Relaxed structures: PdAuNiSn2

In PdAuNiSn2, every Ni atom was replaced by Co, Cu or Pt. Each began in the structure of PdAuNiSn2, and the atoms and the lattice relaxed within its symmetry.

PdAuNiSn2 (P3m1), relaxed in BLYP (VASP):
{"group": "P3m1", "cell": {"a": 4.552, "c": 5.736}, "sites": [["Au", "1a", 0, 0, 0.0403], ["Ni", "1a", 0, 0, 0.5211], ["Pd", "1b", "1/3", "2/3", 0.7705], ["Sn", "1b", "1/3", "2/3", 0.2644], ["Sn", "1c", "2/3", "1/3", 0.6537]]}

PdAuNiSn2 (P3m1), relaxed in r2SCAN+rVV10 (our DFT code):
{"group": "P3m1", "cell": {"a": 4.37, "c": 5.467}, "sites": [["Au", "1a", 0, 0, 0.0313], ["Ni", "1a", 0, 0, 0.5163], ["Pd", "1b", "1/3", "2/3", 0.773], ["Sn", "1b", "1/3", "2/3", 0.2702], ["Sn", "1c", "2/3", "1/3", 0.6591]]}

PdAuNiSn2 (P3m1), relaxed in MS1 (VASP):
{"group": "P3m1", "cell": {"a": 4.376, "c": 5.419}, "sites": [["Au", "1a", 0, 0, 0.0308], ["Ni", "1a", 0, 0, 0.5169], ["Pd", "1b", "1/3", "2/3", 0.7701], ["Sn", "1b", "1/3", "2/3", 0.2683], ["Sn", "1c", "2/3", "1/3", 0.6639]]}

PdAuNiSn2 (P3m1), relaxed in LDA (SIESTA):
{"group": "P3m1", "cell": {"a": 4.351, "c": 5.407}, "sites": [["Au", "1a", 0, 0, 0.0265], ["Ni", "1a", 0, 0, 0.5182], ["Pd", "1b", "1/3", "2/3", 0.7731], ["Sn", "1b", "1/3", "2/3", 0.2702], ["Sn", "1c", "2/3", "1/3", 0.6619]]}

PdAuCoSn2 (P3m1), relaxed in PBEsol (our DFT code):
{"group": "P3m1", "cell": {"a": 4.333, "c": 5.462}, "sites": [["Au", "1a", 0, 0, 0.0287], ["Co", "1a", 0, 0, 0.5158], ["Pd", "1b", "1/3", "2/3", 0.7783], ["Sn", "1b", "1/3", "2/3", 0.274], ["Sn", "1c", "2/3", "1/3", 0.6532]]}

PdAuCoSn2 (P3m1), relaxed in BLYP (VASP):
{"group": "P3m1", "cell": {"a": 4.505, "c": 5.723}, "sites": [["Au", "1a", 0, 0, 0.037], ["Co", "1a", 0, 0, 0.519], ["Pd", "1b", "1/3", "2/3", 0.7762], ["Sn", "1b", "1/3", "2/3", 0.2694], ["Sn", "1c", "2/3", "1/3", 0.6484]]}

PdAuCoSn2 (P3m1), relaxed in r2SCAN+rVV10 (our DFT code):
{"group": "P3m1", "cell": {"a": 4.33, "c": 5.486}, "sites": [["Au", "1a", 0, 0, 0.0294], ["Co", "1a", 0, 0, 0.5143], ["Pd", "1b", "1/3", "2/3", 0.7801], ["Sn", "1b", "1/3", "2/3", 0.2756], ["Sn", "1c", "2/3", "1/3", 0.6507]]}

PdAuCoSn2 (P3m1), relaxed in MS1 (VASP):
{"group": "P3m1", "cell": {"a": 4.333, "c": 5.45}, "sites": [["Au", "1a", 0, 0, 0.0294], ["Co", "1a", 0, 0, 0.5149], ["Pd", "1b", "1/3", "2/3", 0.7783], ["Sn", "1b", "1/3", "2/3", 0.2737], ["Sn", "1c", "2/3", "1/3", 0.6537]]}

PdAuCoSn2 (P3m1), relaxed in HSE06 (our DFT code):
{"group": "P3m1", "cell": {"a": 4.324, "c": 5.527}, "sites": [["Au", "1a", 0, 0, 0.0287], ["Co", "1a", 0, 0, 0.5122], ["Pd", "1b", "1/3", "2/3", 0.7814], ["Sn", "1b", "1/3", "2/3", 0.2789], ["Sn", "1c", "2/3", "1/3", 0.6488]]}

PdAuCuSn2 (P3m1), relaxed in r2SCAN (our DFT code):
{"group": "P3m1", "cell": {"a": 4.533, "c": 5.395}, "sites": [["Au", "1a", 0, 0, 0.0317], ["Cu", "1a", 0, 0, 0.5186], ["Pd", "1b", "1/3", "2/3", 0.7418], ["Sn", "1b", "1/3", "2/3", 0.2472], ["Sn", "1c", "2/3", "1/3", 0.7108]]}

PdAuCuSn2 (P3m1), relaxed in PBEsol (our DFT code):
{"group": "P3m1", "cell": {"a": 4.505, "c": 5.355}, "sites": [["Au", "1a", 0, 0, 0.0284], ["Cu", "1a", 0, 0, 0.5174], ["Pd", "1b", "1/3", "2/3", 0.7459], ["Sn", "1b", "1/3", "2/3", 0.2495], ["Sn", "1c", "2/3", "1/3", 0.7088]]}

PdAuCuSn2 (P3m1), relaxed in BLYP (VASP):
{"group": "P3m1", "cell": {"a": 4.752, "c": 5.583}, "sites": [["Au", "1a", 0, 0, 0.0524], ["Cu", "1a", 0, 0, 0.5376], ["Pd", "1b", "1/3", "2/3", 0.7184], ["Sn", "1b", "1/3", "2/3", 0.2291], ["Sn", "1c", "2/3", "1/3", 0.7126]]}

PdAuCuSn2 (P3m1), relaxed in r2SCAN+rVV10 (our DFT code):
{"group": "P3m1", "cell": {"a": 4.508, "c": 5.37}, "sites": [["Au", "1a", 0, 0, 0.0302], ["Cu", "1a", 0, 0, 0.5174], ["Pd", "1b", "1/3", "2/3", 0.7437], ["Sn", "1b", "1/3", "2/3", 0.2486], ["Sn", "1c", "2/3", "1/3", 0.7101]]}

PdAuCuSn2 (P3m1), relaxed in MS1 (VASP):
{"group": "P3m1", "cell": {"a": 4.499, "c": 5.346}, "sites": [["Au", "1a", 0, 0, 0.0288], ["Cu", "1a", 0, 0, 0.5167], ["Pd", "1b", "1/3", "2/3", 0.7421], ["Sn", "1b", "1/3", "2/3", 0.2472], ["Sn", "1c", "2/3", "1/3", 0.7153]]}

PdAuCuSn2 (P3m1), relaxed in HSE06 (our DFT code):
{"group": "P3m1", "cell": {"a": 4.53, "c": 5.422}, "sites": [["Au", "1a", 0, 0, 0.0278], ["Cu", "1a", 0, 0, 0.5152], ["Pd", "1b", "1/3", "2/3", 0.739], ["Sn", "1b", "1/3", "2/3", 0.246], ["Sn", "1c", "2/3", "1/3", 0.7219]]}

PdAuPtSn2 (P3m1), relaxed in PBEsol (our DFT code):
{"group": "P3m1", "cell": {"a": 4.449, "c": 5.618}, "sites": [["Au", "1a", 0, 0, 0.015], ["Pd", "1b", "1/3", "2/3", 0.782], ["Pt", "1a", 0, 0, 0.5038], ["Sn", "1b", "1/3", "2/3", 0.2667], ["Sn", "1c", "2/3", "1/3", 0.6824]]}

PdAuPtSn2 (P3m1), relaxed in BLYP (VASP):
{"group": "P3m1", "cell": {"a": 4.596, "c": 5.988}, "sites": [["Au", "1a", 0, 0, 0.0218], ["Pd", "1b", "1/3", "2/3", 0.7933], ["Pt", "1a", 0, 0, 0.5022], ["Sn", "1b", "1/3", "2/3", 0.2651], ["Sn", "1c", "2/3", "1/3", 0.6676]]}

PdAuPtSn2 (P3m1), relaxed in r2SCAN+rVV10 (our DFT code):
{"group": "P3m1", "cell": {"a": 4.436, "c": 5.672}, "sites": [["Au", "1a", 0, 0, 0.016], ["Pd", "1b", "1/3", "2/3", 0.7848], ["Pt", "1a", 0, 0, 0.502], ["Sn", "1b", "1/3", "2/3", 0.2671], ["Sn", "1c", "2/3", "1/3", 0.6801]]}

PdAuPtSn2 (P3m1), relaxed in MS1 (VASP):
{"group": "P3m1", "cell": {"a": 4.459, "c": 5.552}, "sites": [["Au", "1a", 0, 0, 0.0144], ["Pd", "1b", "1/3", "2/3", 0.7806], ["Pt", "1a", 0, 0, 0.5042], ["Sn", "1b", "1/3", "2/3", 0.268], ["Sn", "1c", "2/3", "1/3", 0.6828]]}

PdAuPtSn2 (P3m1), relaxed in HSE06 (our DFT code):
{"group": "P3m1", "cell": {"a": 4.46, "c": 5.648}, "sites": [["Au", "1a", 0, 0, 0.0166], ["Pd", "1b", "1/3", "2/3", 0.781], ["Pt", "1a", 0, 0, 0.5047], ["Sn", "1b", "1/3", "2/3", 0.268], ["Sn", "1c", "2/3", "1/3", 0.6796]]}

PdAuPtSn2 (P3m1), relaxed in LDA (SIESTA):
{"group": "P3m1", "cell": {"a": 4.446, "c": 5.552}, "sites": [["Au", "1a", 0, 0, 0.0121], ["Pd", "1b", "1/3", "2/3", 0.7815], ["Pt", "1a", 0, 0, 0.503], ["Sn", "1b", "1/3", "2/3", 0.2674], ["Sn", "1c", "2/3", "1/3", 0.6859]]}

PdAuPtSn2 (P3m1), held on the lattice of PdAuNiSn2, relaxed in r2SCAN (our DFT code):
{"group": "P3m1", "cell": {"a": 4.391, "c": 5.494}, "sites": [["Au", "1a", 0, 0, 0.0129], ["Pd", "1b", "1/3", "2/3", 0.7826], ["Pt", "1a", 0, 0, 0.5011], ["Sn", "1b", "1/3", "2/3", 0.2685], ["Sn", "1c", "2/3", "1/3", 0.6848]]}

PdAuPtSn2 (P3m1), held on the lattice of PdAuNiSn2, relaxed in PBEsol (our DFT code):
{"group": "P3m1", "cell": {"a": 4.374, "c": 5.445}, "sites": [["Au", "1a", 0, 0, 0.012], ["Pd", "1b", "1/3", "2/3", 0.7806], ["Pt", "1a", 0, 0, 0.5015], ["Sn", "1b", "1/3", "2/3", 0.2677], ["Sn", "1c", "2/3", "1/3", 0.6881]]}

PdAuPtSn2 (P3m1), held on the lattice of PdAuNiSn2, relaxed in BLYP (VASP):
{"group": "P3m1", "cell": {"a": 4.553, "c": 5.736}, "sites": [["Au", "1a", 0, 0, 0.0169], ["Pd", "1b", "1/3", "2/3", 0.7881], ["Pt", "1a", 0, 0, 0.5023], ["Sn", "1b", "1/3", "2/3", 0.2679], ["Sn", "1c", "2/3", "1/3", 0.6749]]}

PdAuPtSn2 (P3m1), held on the lattice of PdAuNiSn2, relaxed in r2SCAN+rVV10 (our DFT code):
{"group": "P3m1", "cell": {"a": 4.37, "c": 5.467}, "sites": [["Au", "1a", 0, 0, 0.0123], ["Pd", "1b", "1/3", "2/3", 0.7823], ["Pt", "1a", 0, 0, 0.5007], ["Sn", "1b", "1/3", "2/3", 0.2684], ["Sn", "1c", "2/3", "1/3", 0.6863]]}

PdAuPtSn2 (P3m1), held on the lattice of PdAuNiSn2, relaxed in MS1 (VASP):
{"group": "P3m1", "cell": {"a": 4.376, "c": 5.419}, "sites": [["Au", "1a", 0, 0, 0.0118], ["Pd", "1b", "1/3", "2/3", 0.7804], ["Pt", "1a", 0, 0, 0.5017], ["Sn", "1b", "1/3", "2/3", 0.2685], ["Sn", "1c", "2/3", "1/3", 0.6876]]}

PdAuPtSn2 (P3m1), held on the lattice of PdAuNiSn2, relaxed in HSE06 (our DFT code):
{"group": "P3m1", "cell": {"a": 4.374, "c": 5.501}, "sites": [["Au", "1a", 0, 0, 0.0136], ["Pd", "1b", "1/3", "2/3", 0.7808], ["Pt", "1a", 0, 0, 0.5016], ["Sn", "1b", "1/3", "2/3", 0.2681], ["Sn", "1c", "2/3", "1/3", 0.6859]]}
